Relaxed structures: Zn4S2SeTe

Superlattices of Zn4S2SeTe and Mg4S2SeTe were built with (100) interfaces. Each has n planes of Zn and then n of Mg, and n was varied. Indices refer to the conventional cell of the ordered crystal (P-4m2). Each stands free: its atoms and lattice relaxed, so the two kinds of layer share one in-plane lattice. The two pure crystals are given unstrained, in the same structure.

Zn4S2SeTe (P-4m2), relaxed in HSE06 (VASP):
{"group": "P-4m2", "cell": {"a": 4.02, "c": 11.304}, "sites": [["S", "2f", 0.5, 0.5, 0.2396], ["Se", "1a", 0, 0, 0], ["Te", "1d", 0, 0, 0.5], ["Zn", "2g", 0, 0.5, 0.3538], ["Zn", "2g", 0, 0.5, 0.8742]]}

Zn4S2SeTe (P-4m2), relaxed in PBEsol (Quantum ESPRESSO):
{"group": "P-4m2", "cell": {"a": 3.971, "c": 11.149}, "sites": [["S", "2f", 0.5, 0.5, 0.2394], ["Se", "1a", 0, 0, 0], ["Te", "1d", 0, 0, 0.5], ["Zn", "2g", 0, 0.5, 0.3529], ["Zn", "2g", 0, 0.5, 0.8738]]}

Zn4S2SeTe (P-4m2), relaxed in MS0 (VASP):
{"group": "P-4m2", "cell": {"a": 3.968, "c": 11.365}, "sites": [["S", "2f", 0.5, 0.5, 0.2397], ["Se", "1a", 0, 0, 0], ["Te", "1d", 0, 0, 0.5], ["Zn", "2g", 0, 0.5, 0.3542], ["Zn", "2g", 0, 0.5, 0.8743]]}

Zn4S2SeTe (P-4m2), relaxed in AM05 (SIESTA):
{"group": "P-4m2", "cell": {"a": 4.013, "c": 11.292}, "sites": [["S", "2f", 0.5, 0.5, 0.2393], ["Se", "1a", 0, 0, 0], ["Te", "1d", 0, 0, 0.5], ["Zn", "2g", 0, 0.5, 0.3523], ["Zn", "2g", 0, 0.5, 0.8734]]}

Mg2Zn2S2SeTe (Pmm2), 1 + 1 superlattice, relaxed in PBEsol (Quantum ESPRESSO):
{"group": "Pmm2", "cell": {"a": 4.033, "b": 4.113, "c": 11.502}, "sites": [["Mg", "1c", 0.5, 0, 0.3502], ["Mg", "1c", 0.5, 0, 0.8722], ["S", "1d", 0.5, 0.5, 0.2333], ["S", "1d", 0.5, 0.5, 0.7559], ["Se", "1a", 0, 0, 0.008], ["Te", "1a", 0, 0, 0.5096], ["Zn", "1b", 0, 0.5, 0.1243], ["Zn", "1b", 0, 0.5, 0.6464]]}

Mg2Zn2S2SeTe (Pmm2), 1 + 1 superlattice, relaxed in r2SCAN (VASP):
{"group": "Pmm2", "cell": {"a": 4.062, "b": 4.124, "c": 11.539}, "sites": [["Mg", "1c", 0.5, 0, 0.3505], ["Mg", "1c", 0.5, 0, 0.8728], ["S", "1d", 0.5, 0.5, 0.2341], ["S", "1d", 0.5, 0.5, 0.7571], ["Se", "1a", 0, 0, 0.0068], ["Te", "1a", 0, 0, 0.5089], ["Zn", "1b", 0, 0.5, 0.1238], ["Zn", "1b", 0, 0.5, 0.6459]]}

Mg2Zn2S2SeTe (Pmm2), 1 + 1 superlattice, relaxed in MS0 (VASP):
{"group": "Pmm2", "cell": {"a": 4.075, "b": 4.122, "c": 11.551}, "sites": [["Mg", "1c", 0.5, 0, 0.3512], ["Mg", "1c", 0.5, 0, 0.8727], ["S", "1d", 0.5, 0.5, 0.2344], ["S", "1d", 0.5, 0.5, 0.7577], ["Se", "1a", 0, 0, 0.0061], ["Te", "1a", 0, 0, 0.5101], ["Zn", "1b", 0, 0.5, 0.1221], ["Zn", "1b", 0, 0.5, 0.6458]]}

Mg2Zn2S2SeTe (Pmm2), 1 + 1 superlattice, relaxed in AM05 (SIESTA):
{"group": "Pmm2", "cell": {"a": 4.086, "b": 4.167, "c": 11.588}, "sites": [["Mg", "1c", 0.5, 0, 0.3505], ["Mg", "1c", 0.5, 0, 0.8724], ["S", "1d", 0.5, 0.5, 0.2334], ["S", "1d", 0.5, 0.5, 0.756], ["Se", "1a", 0, 0, 0.0075], ["Te", "1a", 0, 0, 0.5093], ["Zn", "1b", 0, 0.5, 0.1245], ["Zn", "1b", 0, 0.5, 0.6463]]}

Mg2Zn2S2SeTe (Pm), 2 + 2 superlattice, relaxed in HSE06 (VASP):
{"group": "Pm", "cell": {"a": 8.239, "b": 4.105, "c": 11.53, "beta": 90.08}, "sites": [["Mg", "1a", 0.7564, 0, 0.1259], ["Mg", "1a", 0.7573, 0, 0.6531], ["Mg", "1b", 0.4919, 0.5, 0.8742], ["Mg", "1b", 0.4965, 0.5, 0.3509], ["S", "1b", 0.241, 0.5, 0.754], ["S", "1b", 0.2416, 0.5, 0.2349], ["S", "1b", 0.7564, 0.5, 0.7695], ["S", "1b", 0.7575, 0.5, 0.2429], ["Se", "1a", 0.0076, 0, 0.9947], ["Se", "1a", 0.4936, 0, 0.0058], ["Te", "1a", 0.0027, 0, 0.4935], ["Te", "1a", 0.4977, 0, 0.5069], ["Zn", "1a", 0.2439, 0, 0.6418], ["Zn", "1a", 0.2448, 0, 0.1247], ["Zn", "1b", 0.004, 0.5, 0.3532], ["Zn", "1b", 0.007, 0.5, 0.8739]]}

Mg2Zn2S2SeTe (Pm), 2 + 2 superlattice, relaxed in PBEsol (Quantum ESPRESSO):
{"group": "Pm", "cell": {"a": 8.197, "b": 4.072, "c": 11.422, "beta": 90.1}, "sites": [["Mg", "1a", 0.7582, 0, 0.1253], ["Mg", "1a", 0.7599, 0, 0.6542], ["Mg", "1b", 0.4896, 0.5, 0.8732], ["Mg", "1b", 0.4958, 0.5, 0.3506], ["S", "1b", 0.2378, 0.5, 0.752], ["S", "1b", 0.2394, 0.5, 0.2339], ["S", "1b", 0.7583, 0.5, 0.7723], ["S", "1b", 0.7594, 0.5, 0.2439], ["Se", "1a", 0.0104, 0, 0.9935], ["Se", "1a", 0.4917, 0, 0.0074], ["Te", "1a", 0.0033, 0, 0.4918], ["Te", "1a", 0.4973, 0, 0.509], ["Zn", "1a", 0.2419, 0, 0.6417], ["Zn", "1a", 0.2439, 0, 0.1254], ["Zn", "1b", 0.0047, 0.5, 0.3518], ["Zn", "1b", 0.0084, 0.5, 0.8739]]}

Mg2Zn2S2SeTe (Pm), 2 + 2 superlattice, relaxed in r2SCAN (VASP):
{"group": "Pm", "cell": {"a": 8.221, "b": 4.094, "c": 11.474, "beta": 90.1}, "sites": [["Mg", "1a", 0.7575, 0, 0.1256], ["Mg", "1a", 0.7577, 0, 0.6536], ["Mg", "1b", 0.4911, 0.5, 0.8745], ["Mg", "1b", 0.4964, 0.5, 0.3503], ["S", "1b", 0.2401, 0.5, 0.7534], ["S", "1b", 0.2405, 0.5, 0.2344], ["S", "1b", 0.7568, 0.5, 0.7705], ["S", "1b", 0.7589, 0.5, 0.2431], ["Se", "1a", 0.0086, 0, 0.9937], ["Se", "1a", 0.4928, 0, 0.0068], ["Te", "1a", 0.0031, 0, 0.4931], ["Te", "1a", 0.497, 0, 0.5075], ["Zn", "1a", 0.2433, 0, 0.642], ["Zn", "1a", 0.2438, 0, 0.125], ["Zn", "1b", 0.0048, 0.5, 0.3531], ["Zn", "1b", 0.0075, 0.5, 0.8732]]}

Mg2Zn2S2SeTe (Pm), 2 + 2 superlattice, relaxed in AM05 (SIESTA):
{"group": "Pm", "cell": {"a": 8.276, "b": 4.122, "c": 11.557, "beta": 90.06}, "sites": [["Mg", "1a", 0.7579, 0, 0.8747], ["Mg", "1a", 0.7614, 0, 0.3467], ["Mg", "1b", 0.4891, 0.5, 0.1261], ["Mg", "1b", 0.4946, 0.5, 0.6474], ["S", "1b", 0.2379, 0.5, 0.2479], ["S", "1b", 0.2399, 0.5, 0.7662], ["S", "1b", 0.7579, 0.5, 0.2286], ["S", "1b", 0.758, 0.5, 0.7562], ["Se", "1a", 0.0102, 0, 0.0063], ["Se", "1a", 0.4926, 0, 0.993], ["Te", "1a", 0.0049, 0, 0.5089], ["Te", "1a", 0.4983, 0, 0.4904], ["Zn", "1a", 0.2423, 0, 0.3578], ["Zn", "1a", 0.2441, 0, 0.8742], ["Zn", "1b", 0.0036, 0.5, 0.6491], ["Zn", "1b", 0.0072, 0.5, 0.1266]]}

Mg4S2SeTe (P-4m2), relaxed in HSE06 (VASP):
{"group": "P-4m2", "cell": {"a": 4.205, "c": 11.758}, "sites": [["Mg", "2g", 0, 0.5, 0.3509], ["Mg", "2g", 0, 0.5, 0.8748], ["S", "2f", 0.5, 0.5, 0.2376], ["Se", "1a", 0, 0, 0], ["Te", "1d", 0, 0, 0.5]]}

Mg4S2SeTe (P-4m2), relaxed in PBEsol (Quantum ESPRESSO):
{"group": "P-4m2", "cell": {"a": 4.204, "c": 11.689}, "sites": [["Mg", "2g", 0, 0.5, 0.3506], ["Mg", "2g", 0, 0.5, 0.8745], ["S", "2f", 0.5, 0.5, 0.2376], ["Se", "1a", 0, 0, 0], ["Te", "1d", 0, 0, 0.5]]}

Mg4S2SeTe (P-4m2), relaxed in MS0 (VASP):
{"group": "P-4m2", "cell": {"a": 4.206, "c": 11.789}, "sites": [["Mg", "2g", 0, 0.5, 0.3508], ["Mg", "2g", 0, 0.5, 0.8748], ["S", "2f", 0.5, 0.5, 0.2375], ["Se", "1a", 0, 0, 0], ["Te", "1d", 0, 0, 0.5]]}

Mg4S2SeTe (P-4m2), relaxed in AM05 (SIESTA):
{"group": "P-4m2", "cell": {"a": 4.249, "c": 11.825}, "sites": [["Mg", "2g", 0, 0.5, 0.3515], ["Mg", "2g", 0, 0.5, 0.8747], ["S", "2f", 0.5, 0.5, 0.2379], ["Se", "1a", 0, 0, 0], ["Te", "1d", 0, 0, 0.5]]}
